Crystal record: HfZr2Ti3N6 (Cm)

The starting structure is that of TiN (Fm-3m), with 1/3 of the Ti replaced by Zr and 1/6 of the Ti replaced by Hf in one ordered arrangement.

How was it computed?
Structure relaxed by r2SCAN in our DFT code. Relaxed separately: the machine-learned potential PET-MAD-S 1.6.

Computing times, on virtual CPUs of a shared Intel Xeon (Granite Rapids) server
Method | k-points | One run
r2SCAN (our DFT code) | 10×6×10 | 87 s on 12 CPUs
r2SCAN (VASP) | 10×6×10 | not given
r2SCAN+D3(BJ)-ATM (our DFT code) | 10×6×10 | 4.1 min on 2 CPUs
PET-MAD-S 1.6 | n/a | under 1 s on 1 CPU
One run is the wall time to compute the 12-atom cell from scratch, at fixed geometry with those k-points, plus any analysis of its bands, orbitals and charges, which differs between methods.

The density of states is a broadened average over interpolated bands, and can be 20% or more from the value at the Fermi level itself.

Where are the atoms?
The crystal is monoclinic (Cm). Its primitive cell in POSCAR format:
HfZr2Ti3N6
1.0
0 3.1196 0
-1.4383 0 6.071
6.8182 -1.5598 -0.0033
N Ti Zr Hf
6 3 2 1
Direct
0.8303 0.4055 0.6606
0.1666 0.0763 0.3332
0.5054 0.7644 0.0108
0.8326 0.9305 0.6652
0.1671 0.5859 0.3343
0.4982 0.2385 0.9963
0.998 0.9975 0.996
0.3357 0.16 0.6714
0.666 0.8394 0.3321
0.3348 0.6775 0.6696
0.9991 0.5014 0.9981
0.6662 0.3232 0.3324

What does the calculation predict?
Formation energy (eV/atom): r2SCAN gives −1.896, PET-MAD-S 1.6 gives −1.938
Bulk modulus (GPa): PET-MAD-S 1.6 gives 228
Density of states within 0.4 eV of E_F (states/eV per atom): r2SCAN gives 0.38

What is known of its stability?
At 0 K, PET-MAD-S 1.6 finds no imaginary vibration in a supercell of 24 atoms.